Relaxed structures: Ti4Ir2Co

One point defect at a time was put into Ti4Ir2Co: Ti vacancy (7-fold site); Co-on-Ir antisite. The perfect cell has 28 atoms. Its lattice was held, and the atoms relaxed.

A neutral Ti vacancy (7-fold site) in Ti4Ir2Co (R-3m), 28-atom cell, spin-polarized, relaxed in r2SCAN:
{"group": "R3m", "cell": {"a": 8.611, "c": 20.815}, "sites": [["Co", "3a", 0, 0, 0.9966], ["Co", "9b", 0.1692, 0.3384, 0.3328], ["Ir", "3a", 0, 0, 0.2503], ["Ir", "3a", 0, 0, 0.7476], ["Ir", "9b", 0.0067, 0.5033, 0.7492], ["Ir", "9b", 0.167, 0.334, 0.5851], ["Ti", "3a", 0, 0, 0.1267], ["Ti", "3a", 0, 0, 0.622], ["Ti", "3a", 0, 0, 0.8704], ["Ti", "9b", 0.0009, 0.5004, 0.379], ["Ti", "9b", 0.0031, 0.5016, 0.8735], ["Ti", "9b", 0.0181, 0.5091, 0.1251], ["Ti", "9b", 0.1693, 0.3387, 0.9579]]}

A neutral Ti vacancy (7-fold site) in Ti4Ir2Co (R-3m), 28-atom cell, spin-polarized, relaxed in PBEsol:
{"group": "R3m", "cell": {"a": 8.512, "c": 20.671}, "sites": [["Co", "3a", 0, 0, 0.4964], ["Co", "9b", 0.1699, 0.3398, 0.8331], ["Ir", "3a", 0, 0, 0.2472], ["Ir", "3a", 0, 0, 0.7524], ["Ir", "9b", 0.0025, 0.5013, 0.2484], ["Ir", "9b", 0.1675, 0.335, 0.0854], ["Ti", "3a", 0, 0, 0.122], ["Ti", "3a", 0, 0, 0.3703], ["Ti", "3a", 0, 0, 0.6272], ["Ti", "9b", 0.0031, 0.5015, 0.3732], ["Ti", "9b", 0.0169, 0.5084, 0.6253], ["Ti", "9b", 0.1669, 0.3338, 0.2122], ["Ti", "9b", 0.1696, 0.3392, 0.4578]]}

A neutral Co-on-Ir antisite in Ti4Ir2Co (R-3m), 28-atom cell, spin-polarized, relaxed in r2SCAN:
{"group": "R3m", "cell": {"a": 8.611, "c": 20.815}, "sites": [["Co", "3a", 0, 0, 0.4997], ["Co", "3a", 0, 0, 0.7528], ["Co", "9b", 0.0008, 0.5004, 0.4997], ["Ir", "3a", 0, 0, 0.248], ["Ir", "9b", 0.1668, 0.3336, 0.5812], ["Ir", "9b", 0.1668, 0.3336, 0.0856], ["Ti", "3a", 0, 0, 0.1211], ["Ti", "3a", 0, 0, 0.3731], ["Ti", "3a", 0, 0, 0.6295], ["Ti", "3a", 0, 0, 0.8758], ["Ti", "9b", 0.0021, 0.501, 0.6277], ["Ti", "9b", 0.0041, 0.5021, 0.3732], ["Ti", "9b", 0.1672, 0.3344, 0.2118], ["Ti", "9b", 0.1701, 0.3402, 0.4542]]}

A neutral Co-on-Ir antisite in Ti4Ir2Co (R-3m), 28-atom cell, spin-polarized, relaxed in PBEsol:
{"group": "R3m", "cell": {"a": 8.512, "c": 20.671}, "sites": [["Co", "3a", 0, 0, 0.4998], ["Co", "3a", 0, 0, 0.7551], ["Co", "9b", 0.0011, 0.5005, 0.4996], ["Ir", "3a", 0, 0, 0.247], ["Ir", "9b", 0.1667, 0.3334, 0.5805], ["Ir", "9b", 0.1671, 0.3342, 0.0864], ["Ti", "3a", 0, 0, 0.1205], ["Ti", "3a", 0, 0, 0.3729], ["Ti", "3a", 0, 0, 0.6301], ["Ti", "3a", 0, 0, 0.8759], ["Ti", "9b", 0.0024, 0.5012, 0.628], ["Ti", "9b", 0.0039, 0.502, 0.3729], ["Ti", "9b", 0.1675, 0.335, 0.2118], ["Ti", "9b", 0.171, 0.342, 0.4538]]}
